Relaxed structures: Ge2SeTe

Sheets with different numbers of (001) layers were taken from layered Ge2SeTe, stacked as in the bulk. Indices refer to the conventional cell of the ordered crystal (P21/m). Each sheet stands free in vacuum, and its atoms and in-plane lattice relaxed.

Ge2SeTe (P21/m), relaxed in r2SCAN+rVV10 (VASP):
{"group": "P2_1/m", "cell": {"a": 9.17, "b": 3.981, "c": 12.3, "beta": 111.74}, "sites": [["Ge", "2e", 0.124, 0.75, 0.3797], ["Ge", "2e", 0.2357, 0.75, 0.8641], ["Ge", "2e", 0.2636, 0.25, 0.1201], ["Ge", "2e", 0.3515, 0.25, 0.6296], ["Se", "2e", 0.0684, 0.75, 0.6444], ["Se", "2e", 0.4088, 0.25, 0.8483], ["Te", "2e", 0.0711, 0.75, 0.1437], ["Te", "2e", 0.4357, 0.25, 0.3552]]}

Ge2SeTe (P21/m), relaxed in rev-vdW-DF2 (Quantum ESPRESSO):
{"group": "P2_1/m", "cell": {"a": 8.822, "b": 4.067, "c": 12.298, "beta": 110.95}, "sites": [["Ge", "2e", 0.1237, 0.75, 0.3782], ["Ge", "2e", 0.2392, 0.75, 0.8629], ["Ge", "2e", 0.2669, 0.25, 0.121], ["Ge", "2e", 0.3538, 0.25, 0.631], ["Se", "2e", 0.0767, 0.75, 0.6408], ["Se", "2e", 0.4256, 0.25, 0.8532], ["Te", "2e", 0.0602, 0.75, 0.1396], ["Te", "2e", 0.4253, 0.25, 0.3597]]}

A sheet of Ge2SeTe (P21/m), 1 layer, relaxed in r2SCAN+rVV10 (VASP):
8
Lattice="4.0305 0 0 0 8.829 0 0 0 15.9821" pbc="T T F"
Te 1.008 0.064 6.452
Ge 3.023 6.999 6.723
Ge 3.023 2.73 6.829
Se 1.008 4.413 6.867
Ge 1.008 0.514 9.135
Se 3.023 2.184 9.267
Ge 1.008 4.793 9.346
Te 3.023 6.715 9.44

A sheet of Ge2SeTe (P21/m), 1 layer, relaxed in rev-vdW-DF2 (Quantum ESPRESSO):
8
Lattice="4.0905 0 0 0 8.6016 0 0 0 15.9821" pbc="T T F"
Te 1.023 0.083 6.416
Ge 3.068 2.629 6.833
Se 1.023 4.357 6.769
Ge 3.068 6.766 6.778
Ge 1.023 0.477 9.131
Se 3.068 2.185 9.322
Ge 1.023 4.616 9.291
Te 3.068 6.569 9.521

A sheet of Ge2SeTe (P21/m), 2 layers, relaxed in r2SCAN+rVV10 (VASP):
16
Lattice="4.0513 0 0 0 8.5904 0 0 0 21.7167" pbc="T T F"
Te 1.013 1.102 6.299
Se 1.013 5.33 6.566
Ge 3.038 7.793 6.552
Ge 3.038 3.648 6.663
Ge 1.013 1.501 9.021
Ge 1.013 5.62 9.091
Se 3.038 3.203 9.16
Te 3.038 7.558 9.282
Te 1.013 5.323 12.435
Se 1.013 1.087 12.557
Ge 3.038 7.261 12.626
Ge 3.038 2.789 12.695
Ge 1.013 0.643 15.054
Ge 1.013 5.088 15.165
Se 3.038 7.551 15.151
Te 3.038 3.188 15.417

A sheet of Ge2SeTe (P21/m), 2 layers, relaxed in rev-vdW-DF2 (Quantum ESPRESSO):
16
Lattice="4.0929 0 0 0 8.4674 0 0 0 21.7167" pbc="T T F"
Te 1.023 1.106 6.317
Se 1.023 5.286 6.538
Ge 3.07 7.637 6.592
Ge 3.07 3.565 6.717
Ge 1.023 1.437 9.087
Ge 1.023 5.495 9.109
Se 3.07 3.194 9.264
Te 3.07 7.472 9.352
Te 1.023 5.224 12.365
Se 1.023 1.035 12.452
Ge 3.07 2.792 12.629
Ge 3.07 7.201 12.607
Ge 1.023 0.664 15
Ge 1.023 5.06 15.125
Se 3.07 7.41 15.179
Te 3.07 3.123 15.4
